Relaxed structures: NiAu2

In NiAu2 at 16 GPa, every Au atom was replaced by Cu, Pd or Ag. Each began in the structure of NiAu2, and the atoms and the lattice relaxed at 16 GPa within its symmetry.

NiAu2 (C2/m), at 16 GPa, spin-polarized, relaxed in r2SCAN:
{"group": "C2/m", "cell": {"a": 9.249, "b": 2.797, "c": 7.088, "beta": 112.98}, "sites": [["Au", "4i", 0.0056, 0.5, 0.2122], ["Au", "4i", 0.1637, 0, 0.5934], ["Ni", "4i", 0.1874, 0, 0.0803]]}

NiCu2 (C2/m), at 16 GPa, relaxed in r2SCAN:
{"group": "C2/m", "cell": {"a": 8.081, "b": 2.446, "c": 6.881, "beta": 115.05}, "sites": [["Cu", "4i", 0.0013, 0.5, 0.2476], ["Cu", "4i", 0.1673, 0, 0.5865], ["Ni", "4i", 0.1673, 0, 0.0802]]}

NiCu2 (C2/m), at 16 GPa, relaxed in PBEsol:
{"group": "C2/m", "cell": {"a": 8.061, "b": 2.439, "c": 6.865, "beta": 115.07}, "sites": [["Cu", "4i", 0.0012, 0.5, 0.2477], ["Cu", "4i", 0.1673, 0, 0.5863], ["Ni", "4i", 0.1672, 0, 0.0803]]}

NiCu2 (C2/m), at 16 GPa, relaxed in HSE06:
{"group": "C2/m", "cell": {"a": 8.135, "b": 2.464, "c": 6.906, "beta": 115.02}, "sites": [["Cu", "4i", 0.0012, 0.5, 0.2457], ["Cu", "4i", 0.1673, 0, 0.587], ["Ni", "4i", 0.1679, 0, 0.0807]]}

NiPd2 (C2/m), at 16 GPa, spin-polarized, relaxed in r2SCAN:
{"group": "C2/m", "cell": {"a": 8.838, "b": 2.677, "c": 7.067, "beta": 113.93}, "sites": [["Ni", "4i", 0.1832, 0, 0.089], ["Pd", "4i", 0.001, 0.5, 0.2199], ["Pd", "4i", 0.1645, 0, 0.5898]]}

NiPd2 (C2/m), at 16 GPa, spin-polarized, relaxed in PBEsol:
{"group": "C2/m", "cell": {"a": 8.758, "b": 2.642, "c": 7.059, "beta": 113.97}, "sites": [["Ni", "4i", 0.1812, 0, 0.0836], ["Pd", "4i", 0.0032, 0.5, 0.2232], ["Pd", "4i", 0.164, 0, 0.5892]]}

NiPd2 (C2/m), at 16 GPa, spin-polarized, relaxed in HSE06:
{"group": "C2/m", "cell": {"a": 8.944, "b": 2.708, "c": 7.05, "beta": 113.95}, "sites": [["Ni", "4i", 0.1852, 0, 0.0979], ["Pd", "4i", 0.005, 0.5, 0.7853], ["Pd", "4i", 0.1628, 0, 0.5847]]}

NiAg2 (C2/m), at 16 GPa, spin-polarized, relaxed in r2SCAN:
{"group": "C2/m", "cell": {"a": 9.173, "b": 2.734, "c": 7.038, "beta": 112.66}, "sites": [["Ag", "4i", 0.0078, 0.5, 0.2174], ["Ag", "4i", 0.1627, 0, 0.5912], ["Ni", "4i", 0.1875, 0, 0.0792]]}

NiAg2 (C2/m), at 16 GPa, spin-polarized, relaxed in PBEsol:
{"group": "C2/m", "cell": {"a": 9.078, "b": 2.705, "c": 7.048, "beta": 112.88}, "sites": [["Ag", "4i", 0.0071, 0.5, 0.2188], ["Ag", "4i", 0.1629, 0, 0.5907], ["Ni", "4i", 0.1863, 0, 0.0802]]}
